Relaxed structures: AlNbAs2Br2

In a sheet of AlNbAs2Br2, every Br atom was replaced by Cl or I. Each began in the structure of AlNbAs2Br2, and the atoms and the in-plane lattice relaxed within its symmetry.

A sheet of AlNbAs2Cl2, unstable to distortion according to a learned potential, relaxed in PBEsol (Quantum ESPRESSO):
6
Lattice="7.1509 0 0 0 3.1641 0 0 0 16.2459" pbc="T T F"
Cl 6.293 1.582 6.437
Cl 3.088 0 6.639
Nb 6.579 0 8.292
Al 3.317 1.582 8.341
As 1.087 1.582 9.362
As 4.664 0 9.864

A sheet of AlNbAs2I2, relaxed in PBEsol (Quantum ESPRESSO):
6
Lattice="6.8 0 0 0 3.7493 0 0 0 16.474" pbc="T T F"
I 5.914 1.875 6.424
I 2.442 0 6.664
Nb 6.668 0 8.492
Al 3.235 1.875 8.649
As 4.548 0 9.67
As 0.992 1.875 9.735

A sheet of AlNbAs2Cl2, held on the lattice of AlNbAs2Br2, relaxed in PBEsol (Quantum ESPRESSO):
6
Lattice="6.2833 0 0 0 3.5768 0 0 0 16.3129" pbc="T T F"
Cl 2.393 0 6.704
Cl 5.277 1.788 6.67
Al 3.173 1.788 8.213
Nb 6.002 0 8.434
As 1.058 1.788 9.578
As 4.088 0 9.848
